Relaxed structures: Sc2Co2Al

In Sc2Co2Al, every Co atom was replaced by Mn, Fe or Ru. Each began in the structure of Sc2Co2Al, and the atoms and the lattice relaxed within its symmetry.

Sc2Co2Al (Immm), relaxed in PBEsol:
{"group": "Immm", "cell": {"a": 3.926, "b": 5.185, "c": 7.543}, "sites": [["Al", "2b", 0, 0.5, 0.5], ["Co", "4g", 0, 0.2776, 0], ["Sc", "4i", 0, 0, 0.2943]]}

Sc2Fe2Al (Immm), spin-polarized, relaxed in PBEsol:
{"group": "Immm", "cell": {"a": 3.974, "b": 5.112, "c": 7.679}, "sites": [["Al", "2b", 0, 0.5, 0.5], ["Fe", "4g", 0, 0.2878, 0], ["Sc", "4i", 0, 0, 0.2949]]}

Sc2Ru2Al (Immm), relaxed in HSE06:
{"group": "Immm", "cell": {"a": 4.089, "b": 5.531, "c": 7.732}, "sites": [["Al", "2b", 0, 0.5, 0.5], ["Ru", "4g", 0, 0.2765, 0], ["Sc", "4i", 0, 0, 0.2909]]}

Sc2Ru2Al (Immm), held on the lattice of Sc2Co2Al, relaxed in PBEsol:
{"group": "Immm", "cell": {"a": 3.926, "b": 5.185, "c": 7.543}, "sites": [["Al", "2b", 0, 0.5, 0.5], ["Ru", "4g", 0, 0.2711, 0], ["Sc", "4i", 0, 0, 0.2941]]}

Sc2Ru2Al (Immm), held on the lattice of Sc2Co2Al, relaxed in r2SCAN:
{"group": "Immm", "cell": {"a": 3.938, "b": 5.22, "c": 7.622}, "sites": [["Al", "2b", 0, 0.5, 0.5], ["Ru", "4g", 0, 0.272, 0], ["Sc", "4i", 0, 0, 0.2931]]}
